PdAu5Al6 (C2/m)

This crystal was built from PdNi5Al6 (C2/m; itself made from NiAl by substitution) by replacing Ni by Au.

Method
The geometry is from PBEsol (VASP, 450 eV cutoff) under symmetry constraints. Values from the machine-learned potential MACE-MPA-0 follow a separate relaxation.

Computing times, on virtual CPUs of a shared server
Method | k-points | One run
PBEsol (VASP) | 6×6×5 | 2.6 min on 2 CPUs
MACE-MPA-0 | n/a | under 1 s on 1 CPU
One run is the wall time to compute the 12-atom cell from scratch, at fixed geometry with those k-points, plus any analysis of its bands, orbitals and charges, which differs between methods.

The cell's proportions changed by 25% as it relaxed. A machine-learned potential finds that this structure, once disturbed, distorts and gains at least 10 meV per atom. The density of states is a broadened average over interpolated bands, and can be 20% or more from the value at the Fermi level itself.

Structure
Monoclinic, C2/m (No. 12), with a = 10.239 Å, b = 5.761 Å, c = 7.130 Å, β = 112.0°
Al 8j (0.0951, 0.258, 0.333), 4e (1/4, 1/4, 0)
Au 4i (0.3063, 0, 0.334), 4i (0.1207, 0, 0.681), 2b (0, 1/2, 0)
Pd 2a (0, 0, 0)

Properties
Method | Formation energy (eV/atom) | Volume per atom (Å³) | Bulk modulus (GPa) | Density of states within 0.4 eV of E_F (states/eV per atom)
PBEsol | −0.424 | 16.25 | n/a | 0.25
MACE-MPA-0 | −0.389 | 16.97 | 88 | n/a

It has no band gap in PBEsol. Local-orbital vdW-DF in the program SIESTA disagrees on the volume per atom, giving 18.19 Å³. The force field EAM has no result, as it relaxes the parent to another structure.

Stability
At 0 K, MACE-MPA-0 finds it unstable, with imaginary vibration at the zone centre (down to 78i cm⁻¹).